Zr4In2BO (P-3m1)

Zr4In2BO was built from Ti4In2CO (P-3m1; itself made from Ti2AlN by substitution) by replacing C by B, then replacing Ti by Zr.

Method
We optimised the atoms and lattice with plane-wave PBEsol, keeping the symmetry. For comparison we relaxed it with the machine-learned potential PET-OMat-S and r2SCAN.

Computing times, on virtual CPUs of a shared Intel Xeon (Granite Rapids) server
Method | k-points | One run
PBEsol | 14×14×3 | 89 s on 1 CPU
r2SCAN | 14×14×3 | 59 s on 1 CPU
PET-OMat-S | n/a | under 1 s on 1 CPU
One run is the wall time to compute the 8-atom cell from scratch, at fixed geometry with those k-points, plus any analysis of its bands, orbitals and charges, which differs between methods.

The density of states is a broadened average over interpolated bands, and can be 20% or more from the value at the Fermi level itself.

Properties
Formation energy (eV/atom): PBEsol gives −0.970, r2SCAN gives −1.011
Volume per atom (Å³): PBEsol gives 18.16, PET-OMat-S gives 18.91, r2SCAN gives 18.67
Bulk modulus (GPa): PET-OMat-S gives 92
Density of states at E_F (states/eV per atom): PBEsol gives 0.47, r2SCAN gives 0.54

It has no band gap in PBEsol, and the states at the Fermi level are mainly Zr d.

Stability
At 0 K, PET-OMat-S finds no imaginary vibration in a supercell of 32 atoms.

Structure
The crystal is trigonal (P-3m1). Its primitive cell in JSON:
{"lattice_angstrom": [[3.3923, 0.0, 0.0], [-1.6962, 2.9378, 0.0], [0.0, 0.0, 14.5741]], "species": ["B", "O", "Zr", "Zr", "Zr", "Zr", "In", "In"], "fractional": [[0.0, 0.0, 0.0], [0.0, 0.0, 0.5], [0.3333, 0.6667, 0.0881], [0.6667, 0.3333, 0.5787], [0.6667, 0.3333, 0.9119], [0.3333, 0.6667, 0.4213], [0.3333, 0.6667, 0.7425], [0.6667, 0.3333, 0.2575]]}